Relaxed structures: Hf2GaC

Superlattices of Hf2GaC and Hf2InC were built with (0001) interfaces. Each has n planes of Ga and then n of In, and n was varied. Indices refer to the conventional cell of the ordered crystal (R-3m). Each stands free: its atoms and lattice relaxed, so the two kinds of layer share one in-plane lattice. The two pure crystals are given unstrained, in the same structure.

Hf2GaC (R-3m), relaxed in PBEsol:
{"group": "R-3m", "cell": {"a": 3.252, "c": 20.739}, "sites": [["C", "3b", 0, 0, 0.5], ["Ga", "3a", 0, 0, 0], ["Hf", "6c", 0, 0, 0.2266]]}

Hf2GaC (R-3m), relaxed in HSE06:
{"group": "R-3m", "cell": {"a": 3.279, "c": 20.938}, "sites": [["C", "3b", 0, 0, 0.5], ["Ga", "3a", 0, 0, 0], ["Hf", "6c", 0, 0, 0.2262]]}

Hf4InGaC2 (R-3m), 1 + 1 superlattice, relaxed in PBEsol:
{"group": "R-3m", "cell": {"a": 3.27, "c": 42.8}, "sites": [["C", "6c", 0, 0, 0.2474], ["Ga", "3b", 0, 0, 0.5], ["Hf", "6c", 0, 0, 0.1149], ["Hf", "6c", 0, 0, 0.3908], ["In", "3a", 0, 0, 0]]}

Hf4InGaC2 (R-3m), 1 + 1 superlattice, relaxed in HSE06:
{"group": "R-3m", "cell": {"a": 3.297, "c": 43.2}, "sites": [["C", "6c", 0, 0, 0.2475], ["Ga", "3b", 0, 0, 0.5], ["Hf", "6c", 0, 0, 0.1146], ["Hf", "6c", 0, 0, 0.391], ["In", "3a", 0, 0, 0]]}

Hf4InGaC2 (R-3m), 2 + 2 superlattice, relaxed in r2SCAN:
{"group": "R-3m", "cell": {"a": 3.297, "c": 85.949}, "sites": [["C", "3a", 0, 0, 0], ["C", "3b", 0, 0, 0.5], ["C", "6c", 0, 0, 0.2528], ["Ga", "6c", 0, 0, 0.3735], ["Hf", "6c", 0, 0, 0.0659], ["Hf", "6c", 0, 0, 0.1809], ["Hf", "6c", 0, 0, 0.3189], ["Hf", "6c", 0, 0, 0.428], ["In", "6c", 0, 0, 0.1235]]}

Hf4InGaC2 (R-3m), 2 + 2 superlattice, relaxed in PBEsol:
{"group": "R-3m", "cell": {"a": 3.271, "c": 85.554}, "sites": [["C", "3a", 0, 0, 0], ["C", "3b", 0, 0, 0.5], ["C", "6c", 0, 0, 0.2473], ["Ga", "6c", 0, 0, 0.1264], ["Hf", "6c", 0, 0, 0.0719], ["Hf", "6c", 0, 0, 0.1811], ["Hf", "6c", 0, 0, 0.3191], ["Hf", "6c", 0, 0, 0.4339], ["In", "6c", 0, 0, 0.3764]]}

Hf4InGaC2 (P-3m1), 3 + 3 superlattice, relaxed in PBEsol:
{"group": "P-3m1", "cell": {"a": 3.271, "c": 42.755}, "sites": [["C", "2c", 0, 0, 0.2582], ["C", "2d", "1/3", "2/3", 0.0861], ["C", "2d", "1/3", "2/3", 0.5805], ["Ga", "1b", 0, 0, 0.5], ["Ga", "2d", "1/3", "2/3", 0.339], ["Hf", "2c", 0, 0, 0.1147], ["Hf", "2c", 0, 0, 0.3906], ["Hf", "2d", "1/3", "2/3", 0.2298], ["Hf", "2d", "1/3", "2/3", 0.4485], ["Hf", "2d", "1/3", "2/3", 0.7127], ["Hf", "2d", "1/3", "2/3", 0.9424], ["In", "1a", 0, 0, 0], ["In", "2d", "1/3", "2/3", 0.8277]]}

Hf2InC (R-3m), relaxed in r2SCAN:
{"group": "R-3m", "cell": {"a": 3.314, "c": 22.158}, "sites": [["C", "3b", 0, 0, 0.5], ["Hf", "6c", 0, 0, 0.2217], ["In", "3a", 0, 0, 0]]}

Hf2InC (R-3m), relaxed in PBEsol:
{"group": "R-3m", "cell": {"a": 3.289, "c": 22.019}, "sites": [["C", "3b", 0, 0, 0.5], ["Hf", "6c", 0, 0, 0.2218], ["In", "3a", 0, 0, 0]]}

Hf2InC (R-3m), relaxed in HSE06:
{"group": "R-3m", "cell": {"a": 3.315, "c": 22.235}, "sites": [["C", "3b", 0, 0, 0.5], ["Hf", "6c", 0, 0, 0.2214], ["In", "3a", 0, 0, 0]]}
